ZrTiWSi6 (P2)

The starting structure is that of Ti2MoSi6 (C222), with Mo replaced by W and half of the Ti replaced by Zr in one ordered arrangement.

How was it computed?
r2SCAN: meta-GGA DFT (VASP), gave the structure
PBEsol: plane-wave DFT (VASP), relaxed for itself
PET-OMAD-S: machine-learned potential, relaxed for itself

Computing times, on virtual CPUs of a shared Intel Xeon server
Method | k-points | One run
r2SCAN (VASP) | 8×5×8 | 4.9 min on 2 CPUs
PBEsol (VASP) | 8×5×8 | 3.7 min on 1 CPU
LAK (VASP) | 8×5×8 | 5.9 min on 2 CPUs
PET-OMAD-S | n/a | under 1 s on 1 CPU
One run is the wall time to compute the 9-atom cell from scratch, at fixed geometry with those k-points, plus any analysis of its bands, orbitals and charges, which differs between methods.

The density of states is a broadened average over interpolated bands, and can be 20% or more from the value at the Fermi level itself.

What does the calculation predict?
Property | Method and value
Formation energy (eV/atom) | r2SCAN gives −0.418, PBEsol gives −0.573, PET-OMAD-S gives −0.555
Volume per atom (Å³) | r2SCAN gives 14.56, PBEsol gives 14.38, PET-OMAD-S gives 14.36
Bulk modulus (GPa) | PET-OMAD-S gives 156
Density of states at E_F (states/eV per atom) | r2SCAN gives 0.24, PBEsol gives 0.25

It has no band gap in r2SCAN.

What is known of its stability?
At 0 K, PET-OMAD-S finds no imaginary vibration in a supercell of 72 atoms.

Where are the atoms?
The crystal is monoclinic (P2). Its primitive cell in extended XYZ format, in Å:
9
Lattice="4.7769 0 0.0053 0 6.5853 0 -2.3477 0 4.1624" pbc="T T T"
Si 1.199 6.546 0.661
Si 2.434 4.439 2.872
Si 3.653 2.187 0.651
Si 1.23 6.546 3.507
Si -0.005 4.439 1.295
Si -1.223 2.187 3.517
Ti 2.388 4.386 0.003
Zr 1.215 2.196 2.084
W -1.174 0.003 2.081